Relaxed structures: FeCo3Ga2

In FeCo3Ga2, one Fe atom in 4 was replaced by Mn, Cu or Zn. All runs used one cell of 24 atoms, in which the atoms and the lattice relaxed.

FeCo3Ga2 (P4/mmm), spin-polarized, relaxed in r2SCAN:
{"group": "P4/mmm", "cell": {"a": 2.857, "c": 8.541}, "sites": [["Co", "1d", 0.5, 0.5, 0.5], ["Co", "2h", 0.5, 0.5, 0.1608], ["Fe", "1a", 0, 0, 0], ["Ga", "2g", 0, 0, 0.3313]]}

Mn substituting for Fe in FeCo3Ga2 (P4/mmm), 1 in 4, spin-polarized, relaxed in PBEsol:
{"group": "I4/mmm", "cell": {"a": 5.688, "c": 16.835}, "sites": [["Co", "8f", 0.25, 0.25, 0.25], ["Co", "16m", 0.2481, 0.2481, 0.4196], ["Fe", "2b", 0, 0, 0.5], ["Fe", "4c", 0, 0.5, 0], ["Ga", "4e", 0, 0, 0.164], ["Ga", "4e", 0, 0, 0.3345], ["Ga", "8g", 0, 0.5, 0.1648], ["Mn", "2a", 0, 0, 0]]}

Mn substituting for Fe in FeCo3Ga2 (P4/mmm), 1 in 4, spin-polarized, relaxed in r2SCAN (doubtful):
{"group": "I4/mmm", "cell": {"a": 5.775, "c": 16.801}, "sites": [["Co", "8f", 0.25, 0.25, 0.25], ["Co", "16m", 0.2469, 0.2469, 0.4183], ["Fe", "2b", 0, 0, 0.5], ["Fe", "4c", 0, 0.5, 0], ["Ga", "4e", 0, 0, 0.1647], ["Ga", "4e", 0, 0, 0.3331], ["Ga", "8g", 0, 0.5, 0.1659], ["Mn", "2a", 0, 0, 0]]}

Cu substituting for Fe in FeCo3Ga2 (P4/mmm), 1 in 4, spin-polarized, relaxed in PBEsol:
{"group": "I4/mmm", "cell": {"a": 5.694, "c": 16.699}, "sites": [["Co", "8f", 0.25, 0.25, 0.25], ["Co", "16m", 0.2465, 0.2465, 0.419], ["Cu", "2a", 0, 0, 0], ["Fe", "2b", 0, 0, 0.5], ["Fe", "4c", 0, 0.5, 0], ["Ga", "4e", 0, 0, 0.1632], ["Ga", "4e", 0, 0, 0.3347], ["Ga", "8g", 0, 0.5, 0.1644]]}

Cu substituting for Fe in FeCo3Ga2 (P4/mmm), 1 in 4, spin-polarized, relaxed in r2SCAN (doubtful):
{"group": "I4/mmm", "cell": {"a": 5.771, "c": 16.705}, "sites": [["Co", "8f", 0.25, 0.25, 0.25], ["Co", "16m", 0.2474, 0.2474, 0.419], ["Cu", "2a", 0, 0, 0], ["Fe", "2b", 0, 0, 0.5], ["Fe", "4c", 0, 0.5, 0], ["Ga", "4e", 0, 0, 0.165], ["Ga", "4e", 0, 0, 0.3337], ["Ga", "8g", 0, 0.5, 0.1655]]}

Zn substituting for Fe in FeCo3Ga2 (P4/mmm), 1 in 4, spin-polarized, relaxed in PBEsol:
{"group": "I4/mmm", "cell": {"a": 5.691, "c": 16.782}, "sites": [["Co", "8f", 0.25, 0.25, 0.25], ["Co", "16m", 0.2463, 0.2463, 0.4187], ["Fe", "2b", 0, 0, 0.5], ["Fe", "4c", 0, 0.5, 0], ["Ga", "4e", 0, 0, 0.1648], ["Ga", "4e", 0, 0, 0.3346], ["Ga", "8g", 0, 0.5, 0.1644], ["Zn", "2a", 0, 0, 0]]}

Zn substituting for Fe in FeCo3Ga2 (P4/mmm), 1 in 4, spin-polarized, relaxed in r2SCAN (doubtful):
{"group": "I4/mmm", "cell": {"a": 5.766, "c": 16.769}, "sites": [["Co", "8f", 0.25, 0.25, 0.25], ["Co", "16m", 0.2461, 0.2461, 0.4181], ["Fe", "2b", 0, 0, 0.5], ["Fe", "4c", 0, 0.5, 0], ["Ga", "4e", 0, 0, 0.1654], ["Ga", "4e", 0, 0, 0.3336], ["Ga", "8g", 0, 0.5, 0.1653], ["Zn", "2a", 0, 0, 0]]}
